Relaxed structures from a DFT study of interstitial K in ZrO2 (Pca21)

They can include metastable forms and reference structures, such as a clean host or a free molecule. Learned potentials proposed many of the starting structures, and made any amorphous part.

A periodic cell (KO64Zr32, net moment 1 μB), relaxed in DD-RSH-CAM:
97
Lattice="10.5722 0 0 5.2861 -10.1442 0 5.2861 0 -10.1948" pbc="T T T"
Zr 16.059 -3.888 -10.19
Zr 8.124 -1.232 -10.129
K 13.83 -8.373 -9.29
O 9.727 -0.198 -9.128
O 12.026 -5.204 -9.014
O 14.631 -5.062 -8.99
O 9.388 -4.906 -8.958
O 12.217 -0.062 -8.967
O 20.061 -10.006 -8.929
O 17.327 -5.219 -8.949
O 6.835 -0.117 -8.837
O 11.313 -7.84 -8.467
O 11.326 -2.845 -8.467
O 16.39 -7.937 -8.407
O 8.627 -7.277 -8.42
O 6.008 -2.869 -8.422
O 8.655 -2.288 -8.409
O 13.979 -2.269 -8.441
Zr 10.38 -6.221 -7.671
Zr 13.059 -3.914 -7.674
Zr 18.372 -8.936 -7.619
Zr 7.759 -3.906 -7.65
Zr 5.132 -1.217 -7.635
Zr 10.442 -1.246 -7.607
Zr 15.666 -6.272 -7.518
O 13.706 -7.04 -7.313
Zr 12.626 -8.843 -7.119
O 9.079 -9.995 -6.392
O 14.349 -9.974 -6.405
O 6.488 -5.241 -6.395
O 11.763 -5.229 -6.42
O 9.118 -4.911 -6.408
O 14.482 -4.758 -6.376
O 11.751 -0.158 -6.394
O 6.402 -0.303 -6.202
O 7.218 -7.934 -5.875
O 9.863 -7.252 -5.877
O 7.197 -2.887 -5.855
O 12.444 -2.842 -5.933
O 4.531 -2.201 -5.863
O 9.809 -2.242 -5.846
O 15.333 -7.141 -5.529
O 12.521 -8.083 -5.235
Zr 13.459 -6.263 -5.157
Zr 16.026 -8.968 -5.084
Zr 8.093 -6.252 -5.116
Zr 5.436 -3.87 -5.12
Zr 10.736 -3.903 -5.102
Zr 8.078 -1.193 -5.102
Zr 13.355 -1.218 -5.121
Zr 10.631 -8.932 -4.969
O 12.025 -5.26 -3.865
O 6.734 -5.229 -3.863
O 9.368 -4.911 -3.869
O 9.295 -10.026 -3.811
O 14.653 -9.967 -3.839
O 14.651 -4.903 -3.845
O 6.697 -0.208 -3.768
O 11.994 -0.181 -3.832
O 8.671 -7.309 -3.374
O 3.362 -2.25 -3.358
O 6.013 -7.981 -3.287
O 11.303 -2.859 -3.335
O 6.005 -2.837 -3.339
O 8.679 -2.176 -3.311
O 13.929 -7.227 -3.202
O 11.194 -8.027 -3.062
Zr 7.739 -3.804 -2.655
Zr 7.756 -8.951 -2.561
Zr 13.067 -8.955 -2.621
Zr 5.102 -6.299 -2.599
Zr 13.056 -3.905 -2.578
Zr 5.098 -1.189 -2.57
Zr 10.415 -6.268 -2.547
Zr 10.438 -1.175 -2.547
O 6.461 -5.143 -1.37
O 9.139 -4.789 -1.383
O 14.432 -9.962 -1.298
O 9.127 -9.923 -1.265
O 11.768 -5.239 -1.295
O 3.84 -4.905 -1.302
O 6.548 -0.241 -1.291
O 1.213 -0.117 -1.25
O 7.161 -7.757 -0.889
O 4.533 -2.245 -0.853
O 1.928 -2.871 -0.766
O 7.23 -2.863 -0.784
O 9.902 -2.198 -0.765
O 12.556 -7.949 -0.742
O 4.582 -7.257 -0.744
O 9.81 -7.201 -0.747
Zr 7.997 -5.976 -0.26
Zr 10.937 -9.015 -0.102
Zr 5.433 -8.937 -0.009
Zr 13.394 -6.235 -0.028
Zr 5.425 -3.835 -0.037
Zr 8.154 -1.209 -0.022

A periodic cell (KO64Zr32, charge -1), relaxed in DD-RSH-CAM:
97
Lattice="10.5722 0 0 5.2861 -10.1442 0 5.2861 0 -10.1948" pbc="T T T"
Zr 18.669 -6.292 -10.159
Zr 13.238 -6.348 -10.13
Zr 7.993 -1.258 -10.09
Zr 13.447 -1.157 -10.145
O 19.77 -9.768 -9.133
O 12.173 -9.969 -8.971
O 9.385 -4.853 -8.967
O 14.742 -9.988 -8.868
O 11.443 -7.422 -8.926
O 17.292 -5.215 -8.924
O 12.086 -5.06 -8.934
O 14.689 -4.901 -8.941
O 11.991 -0.245 -8.894
O 6.286 -2.609 -8.76
O 16.612 -7.918 -8.433
O 14.024 -7.286 -8.44
O 11.358 -2.838 -8.393
O 8.7 -2.21 -8.356
O 14.111 -2.239 -8.377
O 8.701 -7.233 -8.34
Zr 18.224 -9.023 -7.664
Zr 15.738 -6.192 -7.664
Zr 10.44 -6.058 -7.727
Zr 13.315 -8.941 -7.616
Zr 7.672 -3.874 -7.623
Zr 13.133 -3.855 -7.64
Zr 10.435 -1.242 -7.623
K 10.498 -8.912 -7.466
Zr 5.276 -1.757 -7.199
O 11.784 -5.218 -6.403
O 14.394 -5.003 -6.358
O 9.151 -4.867 -6.39
O 11.691 -0.152 -6.359
O 3.681 -0.089 -6.404
O 14.432 -10.005 -6.347
O 6.609 -5.404 -6.339
O 6.524 -0.246 -6.214
O 12.469 -7.935 -5.938
O 15.115 -7.353 -5.95
O 12.476 -2.86 -5.886
O 7.114 -2.768 -5.946
O 7.246 -7.999 -5.846
O 9.92 -7.267 -5.795
O 9.828 -2.235 -5.829
O 4.481 -2.281 -5.437
Zr 16.024 -8.932 -5.081
Zr 8.154 -6.314 -5.126
Zr 13.356 -6.297 -5.105
Zr 5.474 -4.007 -5.139
Zr 10.725 -3.907 -5.106
Zr 8.095 -1.166 -5.068
Zr 13.311 -1.233 -5.032
Zr 10.792 -8.913 -4.814
O 9.412 -10.012 -3.775
O 14.7 -10.025 -3.844
O 6.768 -5.266 -3.809
O 12.008 -5.269 -3.845
O 14.65 -4.959 -3.833
O 9.373 -4.926 -3.821
O 12.018 -0.168 -3.803
O 6.795 -0.119 -3.724
O 6.026 -7.921 -3.357
O 8.731 -7.377 -3.37
O 13.964 -7.356 -3.41
O 11.303 -2.879 -3.372
O 6.009 -2.887 -3.258
O 8.644 -2.261 -3.338
O 11.361 -7.897 -3.226
O 3.316 -2.198 -3.162
Zr 7.8 -9.001 -2.566
Zr 5.124 -6.267 -2.571
Zr 13.052 -3.917 -2.558
Zr 10.407 -1.242 -2.585
Zr 13.118 -8.94 -2.466
Zr 10.335 -6.233 -2.495
Zr 7.745 -3.886 -2.525
Zr 5.102 -1.269 -2.478
O 14.421 -10.069 -1.356
O 6.402 -5.233 -1.255
O 11.713 -5.235 -1.274
O 3.787 -4.959 -1.284
O 9.036 -4.983 -1.276
O 1.159 -0.207 -1.285
O 9.063 -10.007 -1.214
O 6.465 -0.15 -1.236
O 7.166 -7.889 -0.98
O 4.44 -7.374 -0.925
O 12.48 -2.865 -0.867
O 9.788 -7.334 -0.773
O 7.188 -2.824 -0.76
O 9.803 -2.279 -0.838
O 12.469 -7.923 -0.731
O 4.528 -2.2 -0.692
Zr 5.474 -8.932 -0.154
Zr 10.7 -8.976 -0.012
Zr 10.737 -3.864 -0.028
Zr 5.485 -3.822 -0.005
